Relaxed structures: Ca2InBi5

In Ca2InBi5, every Ca atom was replaced by Mg, Sr or Eu. Each began in the structure of Ca2InBi5, and the atoms and the lattice relaxed within its symmetry.

Ca2InBi5 (I4/mmm), relaxed in r2SCAN (our DFT code):
{"group": "I4/mmm", "cell": {"a": 7.042, "c": 9.736}, "sites": [["Bi", "2b", 0, 0, 0.5], ["Bi", "8f", 0.25, 0.25, 0.25], ["Ca", "4c", 0, 0.5, 0], ["In", "2a", 0, 0, 0]]}

Ca2InBi5 (I4/mmm), relaxed in HSE06 (our DFT code):
{"group": "I4/mmm", "cell": {"a": 7.019, "c": 9.723}, "sites": [["Bi", "2b", 0, 0, 0.5], ["Bi", "8f", 0.25, 0.25, 0.25], ["Ca", "4c", 0, 0.5, 0], ["In", "2a", 0, 0, 0]]}

Ca2InBi5 (I4/mmm), relaxed in vdW-DF2 (SIESTA):
{"group": "I4/mmm", "cell": {"a": 7.38, "c": 10.227}, "sites": [["Bi", "2b", 0, 0, 0.5], ["Bi", "8f", 0.25, 0.25, 0.25], ["Ca", "4c", 0, 0.5, 0], ["In", "2a", 0, 0, 0]]}

Mg2InBi5 (I4/mmm), unstable to distortion according to a learned potential, relaxed in r2SCAN (our DFT code) (doubtful: it relaxed to a cell whose proportions differ from the given one's by over 8%):
{"group": "I4/mmm", "cell": {"a": 7.141, "c": 9.01}, "sites": [["Bi", "2b", 0, 0, 0.5], ["Bi", "8f", 0.25, 0.25, 0.25], ["In", "2a", 0, 0, 0], ["Mg", "4c", 0, 0.5, 0]]}

Mg2InBi5 (I4/mmm), unstable to distortion according to a learned potential, relaxed in HSE06 (our DFT code):
{"group": "I4/mmm", "cell": {"a": 6.868, "c": 9.68}, "sites": [["Bi", "2b", 0, 0, 0.5], ["Bi", "8f", 0.25, 0.25, 0.25], ["In", "2a", 0, 0, 0], ["Mg", "4c", 0, 0.5, 0]]}

Sr2InBi5 (I4/mmm), relaxed in HSE06 (our DFT code):
{"group": "I4/mmm", "cell": {"a": 7.12, "c": 9.926}, "sites": [["Bi", "2b", 0, 0, 0.5], ["Bi", "8f", 0.25, 0.25, 0.25], ["In", "2a", 0, 0, 0], ["Sr", "4c", 0, 0.5, 0]]}

Sr2InBi5 (I4/mmm), relaxed in vdW-DF2 (SIESTA):
{"group": "I4/mmm", "cell": {"a": 7.493, "c": 10.502}, "sites": [["Bi", "2b", 0, 0, 0.5], ["Bi", "8f", 0.25, 0.25, 0.25], ["In", "2a", 0, 0, 0], ["Sr", "4c", 0, 0.5, 0]]}

Eu2InBi5 (I4/mmm), spin-polarized, not the ground state, relaxed in r2SCAN (our DFT code):
{"group": "I4/mmm", "cell": {"a": 7.073, "c": 9.786}, "sites": [["Bi", "2b", 0, 0, 0.5], ["Bi", "8f", 0.25, 0.25, 0.25], ["Eu", "4c", 0, 0.5, 0], ["In", "2a", 0, 0, 0]]}

Eu2InBi5 (I4/mmm), spin-polarized, not the ground state, relaxed in HSE06 (our DFT code):
{"group": "I4/mmm", "cell": {"a": 7.08, "c": 9.801}, "sites": [["Bi", "2b", 0, 0, 0.5], ["Bi", "8f", 0.25, 0.25, 0.25], ["Eu", "4c", 0, 0.5, 0], ["In", "2a", 0, 0, 0]]}

Sr2InBi5 (I4/mmm), held on the lattice of Ca2InBi5, relaxed in PBEsol (our DFT code):
{"group": "I4/mmm", "cell": {"a": 6.927, "c": 9.713}, "sites": [["Bi", "2b", 0, 0, 0.5], ["Bi", "8f", 0.25, 0.25, 0.25], ["In", "2a", 0, 0, 0], ["Sr", "4c", 0, 0.5, 0]]}

Sr2InBi5 (I4/mmm), held on the lattice of Ca2InBi5, relaxed in r2SCAN (our DFT code):
{"group": "I4/mmm", "cell": {"a": 7.041, "c": 9.736}, "sites": [["Bi", "2b", 0, 0, 0.5], ["Bi", "8f", 0.25, 0.25, 0.25], ["In", "2a", 0, 0, 0], ["Sr", "4c", 0, 0.5, 0]]}

Sr2InBi5 (I4/mmm), held on the lattice of Ca2InBi5, relaxed in HSE06 (our DFT code):
{"group": "I4/mmm", "cell": {"a": 7.018, "c": 9.725}, "sites": [["Bi", "2b", 0, 0, 0.5], ["Bi", "8f", 0.25, 0.25, 0.25], ["In", "2a", 0, 0, 0], ["Sr", "4c", 0, 0.5, 0]]}
